Relaxed structures: BiSbN2F2

Sheets with different numbers of (010) layers were taken from layered BiSbN2F2, stacked as in the bulk. Indices refer to the conventional cell of the ordered crystal (C2/c). Each sheet stands free in vacuum, and its atoms and in-plane lattice relaxed.

A sheet of BiSbN2F2 (C2/c), 1 layer, relaxed in PBE+D3(BJ):
12
Lattice="5.5427 0.007 0 -0.9847 5.4882 0 0 0 17.7243" pbc="T T F"
F 3.989 3.166 6.488
F 0.077 5.073 6.488
Bi 2.525 1.376 7.616
Sb -0.738 4.116 8.058
N 0.779 2.781 8.517
N 3.286 5.458 8.517
N 3.551 2.784 9.208
N 0.515 5.455 9.208
Sb 2.033 4.12 9.667
Bi -0.246 1.372 10.108
F 1.218 3.163 11.236
F 2.848 5.076 11.236

A sheet of BiSbN2F2 (C2/c), 2 layers, relaxed in PBE+D3(BJ):
24
Lattice="5.5177 0.0095 0 -0.9776 5.5176 0 0 0 23.6583" pbc="T T F"
F 3.982 3.185 6.507
F 0.069 5.101 6.507
Bi 2.514 1.384 7.632
Sb -0.733 4.138 8.077
N 0.783 2.803 8.541
N 3.268 5.483 8.541
N 3.528 2.792 9.214
N 0.523 5.494 9.214
Sb 2.026 4.143 9.672
Bi -0.244 1.379 10.135
F 1.017 3.372 11.266
F 3.034 4.914 11.266
F 1.506 0.613 12.392
F 3.523 2.155 12.392
Bi -0.733 4.138 13.523
Sb 2.514 1.384 13.986
N 4.017 0.033 14.444
N 1.012 2.735 14.444
N 1.272 0.044 15.118
N 3.757 2.724 15.118
Sb -0.244 1.379 15.581
Bi 2.026 4.143 16.026
F 4.471 0.426 17.151
F 0.558 2.342 17.151
